Cubic W4GaTe4Se4 from first principles

This crystal was modelled from Mo4GaTe4Se4 (F-43m) by replacing Mo by W.

How was it computed?
We optimised the atoms and lattice with plane-wave PBEsol in VASP, keeping the symmetry. For comparison we relaxed it with the machine-learned potential SevenNet-0 and MS1 (VASP).

Computing times, on virtual CPUs of a shared Intel Xeon server
Method | k-points | One run
PBEsol (VASP) | 5×5×5 | not given
r2SCAN (GPAW) | 5×5×5 | 4.1 min on 6 CPUs
MS1 (VASP) | 5×5×5 | not given
SevenNet-0 | n/a | under 1 s on 1 CPU
One run is the wall time to compute the 13-atom cell from scratch, at fixed geometry with those k-points, plus any analysis of its bands, orbitals and charges, which differs between methods.

MS1 is a meta-GGA “made simple”, with one fitted parameter. The density of states is a broadened average over interpolated bands, and can be 20% or more from the value at the Fermi level itself.

Where are the atoms?
The crystal is cubic (F-43m). Its primitive cell in fractional coordinates:
a, b, c = 7.484, 7.484, 7.484 Å; α, β, γ = 60°, 60°, 60°
Ga 0 0 0
Se 0.3665 0.9006 0.3665
Se 0.3665 0.3665 0.9006
Se 0.3665 0.3665 0.3665
Se 0.9006 0.3665 0.3665
W 0.5959 0.2122 0.5959
W 0.5959 0.5959 0.2122
W 0.5959 0.5959 0.5959
W 0.2122 0.5959 0.5959
Te 0.8617 0.415 0.8617
Te 0.8617 0.8617 0.415
Te 0.8617 0.8617 0.8617
Te 0.415 0.8617 0.8617

What is known of its stability?
At 0 K, SevenNet-0 finds no imaginary vibration at the zone centre.

What does the calculation predict?
Property | Method and value
Formation energy (eV/atom) | PBEsol gives −0.303, SevenNet-0 gives −0.374, MS1 gives −0.256
Volume per atom (Å³) | PBEsol gives 22.80, SevenNet-0 gives 23.85, MS1 gives 23.19
Bulk modulus (GPa) | SevenNet-0 gives 77
Density of states within 0.4 eV of E_F (states/eV per atom) | PBEsol gives 0.61, MS1 gives 0.61

It has no band gap in PBEsol, and the states at the Fermi level are mainly W d. The hybrid HSE06 in the program VASP has no result, as it failed a test of convergence.